Relaxed structures: HfSe2

Biaxial strain was applied to HfSe2 in the (100) plane. Positive strain is tensile. The atoms and the rest of the lattice relaxed, so that the only stress is the imposed one.

HfSe2 (P21/c), -2% biaxial strain in the (100) plane, relaxed in PBE:
{"group": "P2_1/c", "cell": {"a": 6.51, "b": 6.56, "c": 6.562, "beta": 99.07}, "sites": [["Hf", "4e", 0.2864, 0.0619, 0.1988], ["Se", "4e", 0.082, 0.1292, 0.8114], ["Se", "4e", 0.4259, 0.7302, 0.9972]]}

HfSe2 (P21/c), -2% biaxial strain in the (100) plane, relaxed in r2SCAN:
{"group": "P2_1/c", "cell": {"a": 6.475, "b": 6.548, "c": 6.5, "beta": 98.99}, "sites": [["Hf", "4e", 0.2846, 0.0599, 0.1972], ["Se", "4e", 0.0842, 0.125, 0.8061], ["Se", "4e", 0.4276, 0.7294, 0.9988]]}

HfSe2 (P21/c), -1% biaxial strain in the (100) plane, relaxed in PBE:
{"group": "P2_1/c", "cell": {"a": 6.466, "b": 6.627, "c": 6.629, "beta": 99.03}, "sites": [["Hf", "4e", 0.2874, 0.0608, 0.1995], ["Se", "4e", 0.0816, 0.134, 0.817], ["Se", "4e", 0.4262, 0.7302, 0.9958]]}

HfSe2 (P21/c), -1% biaxial strain in the (100) plane, relaxed in r2SCAN:
{"group": "P2_1/c", "cell": {"a": 6.431, "b": 6.615, "c": 6.567, "beta": 98.94}, "sites": [["Hf", "4e", 0.2857, 0.0591, 0.1978], ["Se", "4e", 0.0838, 0.1296, 0.8115], ["Se", "4e", 0.4276, 0.7294, 0.9976]]}

HfSe2 (P21/c), +1% biaxial strain in the (100) plane, relaxed in PBE:
{"group": "P2_1/c", "cell": {"a": 6.383, "b": 6.761, "c": 6.763, "beta": 98.99}, "sites": [["Hf", "4e", 0.2889, 0.0593, 0.2008], ["Se", "4e", 0.0806, 0.1419, 0.827], ["Se", "4e", 0.4272, 0.7301, 0.993]]}

HfSe2 (P21/c), +1% biaxial strain in the (100) plane, relaxed in r2SCAN:
{"group": "P2_1/c", "cell": {"a": 6.352, "b": 6.748, "c": 6.699, "beta": 98.92}, "sites": [["Hf", "4e", 0.2874, 0.0581, 0.1991], ["Se", "4e", 0.0827, 0.1375, 0.8216], ["Se", "4e", 0.4279, 0.7294, 0.9948]]}

HfSe2 (P21/c), +2% biaxial strain in the (100) plane, relaxed in PBE:
{"group": "P2_1/c", "cell": {"a": 6.345, "b": 6.828, "c": 6.83, "beta": 99.01}, "sites": [["Hf", "4e", 0.2893, 0.0592, 0.2016], ["Se", "4e", 0.08, 0.1449, 0.8314], ["Se", "4e", 0.4278, 0.73, 0.9913]]}

HfSe2 (P21/c), +2% biaxial strain in the (100) plane, relaxed in r2SCAN:
{"group": "P2_1/c", "cell": {"a": 6.315, "b": 6.815, "c": 6.766, "beta": 98.94}, "sites": [["Hf", "4e", 0.288, 0.0581, 0.1999], ["Se", "4e", 0.082, 0.1407, 0.8261], ["Se", "4e", 0.4283, 0.7293, 0.9931]]}

HfSe2 (P21/c), +2% biaxial strain in the (100) plane, other dimensions held, relaxed in PBE:
{"group": "P2_1/c", "cell": {"a": 6.426, "b": 6.828, "c": 6.83, "beta": 99.18}, "sites": [["Hf", "4e", 0.2878, 0.0598, 0.2028], ["Se", "4e", 0.0778, 0.1477, 0.8341], ["Se", "4e", 0.4309, 0.7319, 0.9897]]}

HfSe2 (P21/c), +2% biaxial strain in the (100) plane, other dimensions held, relaxed in r2SCAN:
{"group": "P2_1/c", "cell": {"a": 6.394, "b": 6.815, "c": 6.766, "beta": 99.1}, "sites": [["Hf", "4e", 0.2867, 0.0586, 0.201], ["Se", "4e", 0.08, 0.1435, 0.8287], ["Se", "4e", 0.4312, 0.7311, 0.9918]]}
